Relaxed structures: IrAl3

The amount of Bi in IrAl3 was varied, by putting it in place of one Ir atom in cells of 72, 32 and 16 atoms. In each cell the atoms and the lattice relaxed.

IrAl3 (P63/mmc), relaxed in vdW-DF3-opt1 (Quantum ESPRESSO):
{"group": "P6_3/mmc", "cell": {"a": 4.287, "c": 7.776}, "sites": [["Al", "2b", 0, 0, 0.25], ["Al", "4f", "1/3", "2/3", 0.5789], ["Ir", "2c", "1/3", "2/3", 0.25]]}

Bi substituting for Ir in IrAl3 (P63/mmc), 5.56% Bi, relaxed in PBEsol (our DFT code):
{"group": "R3m", "cell": {"a": 12.879, "c": 23.334}, "sites": [["Al", "3a", 0, 0, 0.0825], ["Al", "3a", 0, 0, 0.1969], ["Al", "3a", 0, 0, 0.4217], ["Al", "3a", 0, 0, 0.5315], ["Al", "3a", 0, 0, 0.7422], ["Al", "3a", 0, 0, 0.8476], ["Al", "9b", 0.1009, 0.5504, 0.6668], ["Al", "9b", 0.1072, 0.5536, 0.4668], ["Al", "9b", 0.1084, 0.5542, 0.1562], ["Al", "9b", 0.1089, 0.2178, 0.6271], ["Al", "9b", 0.1097, 0.2194, 0.1239], ["Al", "9b", 0.11, 0.555, 0.9704], ["Al", "9b", 0.2057, 0.4115, 0.7012], ["Al", "9b", 0.2059, 0.103, 0.3638], ["Al", "9b", 0.2121, 0.4241, 0.5768], ["Al", "9b", 0.2177, 0.1089, 0.6916], ["Al", "9b", 0.2181, 0.4362, 0.9187], ["Al", "9b", 0.221, 0.4421, 0.2457], ["Al", "18c", 0.0008, 0.3217, 0.195], ["Al", "18c", 0.0088, 0.3538, 0.0819], ["Bi", "3a", 0, 0, 0.9601], ["Ir", "3a", 0, 0, 0.3085], ["Ir", "3a", 0, 0, 0.6374], ["Ir", "9b", 0.2179, 0.1089, 0.8013], ["Ir", "9b", 0.2215, 0.4429, 0.138], ["Ir", "9b", 0.222, 0.4439, 0.8105], ["Ir", "18c", 0.001, 0.3336, 0.3057]]}

Bi substituting for Ir in IrAl3 (P63/mmc), 5.56% Bi, relaxed in r2SCAN (our DFT code):
{"group": "R3m", "cell": {"a": 12.878, "c": 23.362}, "sites": [["Al", "3a", 0, 0, 0.0812], ["Al", "3a", 0, 0, 0.1959], ["Al", "3a", 0, 0, 0.422], ["Al", "3a", 0, 0, 0.5319], ["Al", "3a", 0, 0, 0.7421], ["Al", "3a", 0, 0, 0.8467], ["Al", "9b", 0.1016, 0.5508, 0.6666], ["Al", "9b", 0.1077, 0.5539, 0.4677], ["Al", "9b", 0.1085, 0.5542, 0.1581], ["Al", "9b", 0.1088, 0.2176, 0.625], ["Al", "9b", 0.1092, 0.2184, 0.1234], ["Al", "9b", 0.1101, 0.5551, 0.9706], ["Al", "9b", 0.2066, 0.4132, 0.7007], ["Al", "9b", 0.2072, 0.1036, 0.3638], ["Al", "9b", 0.2113, 0.4226, 0.5764], ["Al", "9b", 0.2181, 0.109, 0.6913], ["Al", "9b", 0.2184, 0.4369, 0.9188], ["Al", "9b", 0.2212, 0.4424, 0.2456], ["Al", "18c", 0.0014, 0.3221, 0.1951], ["Al", "18c", 0.0077, 0.352, 0.0825], ["Bi", "3a", 0, 0, 0.9584], ["Ir", "3a", 0, 0, 0.3085], ["Ir", "3a", 0, 0, 0.6382], ["Ir", "9b", 0.2176, 0.1088, 0.8011], ["Ir", "9b", 0.221, 0.4419, 0.1378], ["Ir", "9b", 0.2214, 0.4427, 0.8107], ["Ir", "18c", 0.0004, 0.3346, 0.9727]]}

Bi substituting for Ir in IrAl3 (P63/mmc), 5.56% Bi, relaxed in HSE06 (our DFT code):
{"group": "R3m", "cell": {"a": 12.831, "c": 23.485}, "sites": [["Al", "3a", 0, 0, 0.077], ["Al", "3a", 0, 0, 0.1957], ["Al", "3a", 0, 0, 0.4179], ["Al", "3a", 0, 0, 0.5276], ["Al", "3a", 0, 0, 0.7379], ["Al", "3a", 0, 0, 0.8409], ["Al", "9b", 0.1082, 0.2165, 0.1298], ["Al", "9b", 0.1086, 0.5543, 0.6625], ["Al", "9b", 0.1095, 0.219, 0.6392], ["Al", "9b", 0.1098, 0.5549, 0.469], ["Al", "9b", 0.1099, 0.555, 0.1436], ["Al", "9b", 0.1109, 0.5554, 0.9693], ["Al", "9b", 0.2116, 0.1058, 0.3635], ["Al", "9b", 0.2119, 0.4238, 0.5781], ["Al", "9b", 0.2144, 0.4289, 0.7031], ["Al", "9b", 0.2176, 0.4351, 0.9188], ["Al", "9b", 0.2194, 0.1097, 0.5805], ["Al", "9b", 0.2194, 0.4388, 0.36], ["Al", "18c", 0.0012, 0.3254, 0.1956], ["Al", "18c", 0.0037, 0.342, 0.0827], ["Bi", "3a", 0, 0, 0.9475], ["Ir", "3a", 0, 0, 0.3082], ["Ir", "3a", 0, 0, 0.6341], ["Ir", "9b", 0.2197, 0.4395, 0.8121], ["Ir", "9b", 0.2218, 0.4436, 0.1387], ["Ir", "9b", 0.2222, 0.4443, 0.4676], ["Ir", "18c", 0.0007, 0.3353, 0.3061]]}

Bi substituting for Ir in IrAl3 (P63/mmc), 25% Bi, relaxed in PBEsol (our DFT code):
16
Lattice="4.2536 0.0471 -0.0262 -2.086 3.7073 0.0262 -0.1018 0.0588 17.3035" pbc="T T T"
Bi 0.164 2.404 1.482
Al -1.899 3.595 3.522
Al 2.27 1.188 4.397
Al 0.035 2.478 5.455
Al 4.104 0.129 6.765
Ir 1.953 1.371 6.993
Al -0.128 2.572 8.192
Al 2.009 1.339 9.463
Al 4.138 0.11 10.759
Ir -0.071 2.539 10.81
Al 2.029 1.327 12.099
Al -0.098 2.555 13.326
Al 4.132 0.113 14.655
Ir 1.994 1.347 14.657
Al -0.061 2.534 15.94
Al 2.148 1.258 17.254

Bi substituting for Ir in IrAl3 (P63/mmc), 25% Bi, relaxed in vdW-DF3-opt1 (Quantum ESPRESSO):
16
Lattice="4.2741 0.0473 -0.0325 -2.0961 3.7251 0.0325 -0.1273 0.0735 17.4619" pbc="T T T"
Bi 0.173 2.41 1.459
Al -1.899 3.607 3.55
Al 2.287 1.19 4.454
Al 0.039 2.488 5.509
Al 4.099 0.144 6.846
Ir 1.935 1.393 7.08
Al -0.154 2.6 8.28
Al 1.996 1.358 9.555
Al 4.137 0.122 10.855
Ir -0.091 2.563 10.917
Al 2.019 1.345 12.211
Al -0.118 2.578 13.441
Al 4.133 0.124 14.771
Ir 1.983 1.365 14.783
Al -0.08 2.557 16.072
Al 2.142 1.274 17.401

Bi substituting for Ir in IrAl3 (P63/mmc), 25% Bi, relaxed in r2SCAN (our DFT code):
16
Lattice="4.2648 0.0377 -0.0247 -2.0997 3.7123 0.0247 -0.095 0.0548 17.4778" pbc="T T T"
Bi 0.093 2.442 1.391
Al -1.844 3.56 3.693
Al 2.337 1.146 4.508
Al 0.076 2.452 5.552
Al 4.119 0.117 6.839
Ir 1.96 1.364 7.111
Al -0.132 2.572 8.28
Al 2.007 1.337 9.57
Al 4.143 0.104 10.856
Ir -0.088 2.546 10.924
Al 2.025 1.326 12.2
Al -0.102 2.554 13.439
Al 4.144 0.103 14.779
Ir 2.005 1.338 14.773
Al -0.073 2.538 16.043
Al 2.113 1.275 17.383

Bi substituting for Ir in IrAl3 (P63/mmc), 25% Bi, relaxed in HSE06 (our DFT code):
16
Lattice="4.2578 0.0391 -0.0242 -2.0951 3.7069 0.0242 -0.0935 0.054 17.3767" pbc="T T T"
Bi 0.13 2.418 1.415
Al -1.847 3.559 3.589
Al 2.323 1.152 4.442
Al 0.059 2.459 5.513
Al 4.107 0.121 6.836
Ir 1.954 1.365 7.045
Al -0.131 2.568 8.237
Al 2.004 1.336 9.505
Al 4.138 0.104 10.797
Ir -0.084 2.542 10.863
Al 2.022 1.325 12.14
Al -0.101 2.551 13.366
Al 4.135 0.106 14.705
Ir 1.997 1.34 14.704
Al -0.071 2.534 15.968
Al 2.133 1.261 17.307
